Computed properties of CdHg3S3Se (Amm2)

CdHg3S3Se was derived from Zn4S3Se (Amm2; itself made from ZnS by substitution) by replacing 25% of the Zn by Cd in an ordered pattern, then replacing Zn by Hg.

How was it computed?
PBE: plane-wave DFT (our DFT code), gave the structure
HSE06: hybrid DFT (VASP), at the PBE geometry
PET-MAD-S 1.6: machine-learned potential, relaxed for itself
r2SCAN: meta-GGA DFT (our DFT code), relaxed for itself

Computing times, on virtual CPUs of a shared Intel Xeon (Granite Rapids) server
Method | k-points | One run
PBE (our DFT code) | 9×6×6 | 4 min on 1 CPU
r2SCAN (our DFT code) | 9×6×6 | 2 min on 4 CPUs
HSE06 (VASP) | 5×3×3 | not given
PET-MAD-S 1.6 | n/a | under 1 s on 1 CPU
One run is the wall time to compute the 8-atom cell from scratch, at fixed geometry with those k-points, plus any analysis of its bands, orbitals and charges, which differs between methods.

Spin-orbit coupling is left out of the properties listed below, though the crystal holds Hg. The formation energy's elemental references include the S8 molecule.

What does the calculation predict?
Property | PBE | HSE06 | PET-MAD-S 1.6 | r2SCAN
Band gap (eV) | 0.00 | 0.51 | n/a | 0.00
Formation energy (eV/atom) | −0.278 | n/a | −0.369 | n/a
Volume per atom (Å³) | 27.58 | n/a | 26.82 | 26.72
Bulk modulus (GPa) | 49 | n/a | 52 | 56
Shear modulus (GPa) | 15 | n/a | 13 | 15
Debye temperature from elasticity (K) | 169 | n/a | 154 | 164

It has no band gap in PBE. The force field Stillinger-Weber disagrees on the Debye temperature from elasticity, giving 215 K.

What is known of its stability?
At 0 K, PBE finds no imaginary vibration at the zone centre.

Where are the atoms?
Orthorhombic, Amm2 (No. 38), with a = 4.275 Å, b = 8.542 Å, c = 12.083 Å
S 4d (0, 0.250, 0.3758), 2b (1/2, 0, 0.6245)
Cd 2a (0, 0, 0.9933)
Hg 2a (0, 0, 0.5007), 4e (1/2, 0.256, 0.2530)
Se 2b (1/2, 0, 0.1239)

Cd has 2 S at 2.56 and 2 Se at 2.66 Å.